Monoclinic Y4CoNi3Sn2 from first principles

This crystal was derived from Y2Ni2Sn (Cmmm) by replacing 25% of the Ni by Co in an ordered pattern.

Method
The geometry is from r2SCAN (500 eV cutoff) under symmetry constraints. Single-point runs followed with the hybrid HSE06. Values from PBEsol follow a separate relaxation.

Computing times, on virtual CPUs of a shared AMD EPYC server
Method | k-points | One run
r2SCAN | 6×6×5 | 2.9 min on 1 CPU
PBEsol | 6×6×5 | 1.7 min on 1 CPU
r2SCAN (second run) | 6×6×5 | 2.3 min on 1 CPU
HSE06 | 6×6×5 | 4.8 min on 8 CPUs
One run is the wall time to compute the 10-atom cell from scratch, at fixed geometry with those k-points, plus any analysis of its bands, orbitals and charges, which differs between methods.

The properties listed below are for a state with no moment on Co or Ni. HSE06 tends to make a metal's bands too wide and its moments too large, so a GGA is often nearer to measurement. The density of states is a broadened average over interpolated bands, and can be 20% or more from the value at the Fermi level itself.

Structure
The crystal is monoclinic (Cm). Its primitive cell in JSON:
{"lattice_angstrom": [[3.8561, 0.0002, 3.7756], [-3.8561, -0.0002, 3.7756], [1.9277, -6.9176, 0.0]], "species": ["Co", "Ni", "Ni", "Ni", "Y", "Y", "Y", "Y", "Sn", "Sn"], "fractional": [[0.4005, 0.0995, 0.4006], [0.9001, 0.5999, 0.3976], [0.5936, 0.9064, 0.6019], [0.1057, 0.3943, 0.6013], [0.0657, 0.929, 0.7263], [0.571, 0.4343, 0.7263], [0.4321, 0.5679, 0.2717], [0.9321, 0.0679, 0.2717], [0.4985, 0.0015, 0.0036], [0.0007, 0.4993, 0.999]]}

Properties
Method | Formation energy (eV/atom) | Volume per atom (Å³) | Density of states within 0.4 eV of E_F (states/eV per atom)
r2SCAN | −0.530 | 20.14 | 0.72
HSE06 | n/a | n/a | 0.50
PBEsol | −0.582 | 19.53 | 0.74

It has no band gap in r2SCAN, and the states at the Fermi level are mainly Y d, Ni d and Co d. It has none in HSE06 either.

Stability
At 0 K, the machine-learned potential PET-OMat-S finds no imaginary vibration in a supercell of 80 atoms. Its r2SCAN energy of mixing from Y2Ni2Sn and Y2Co2Sn in the Cmmm structure is +31 meV/atom.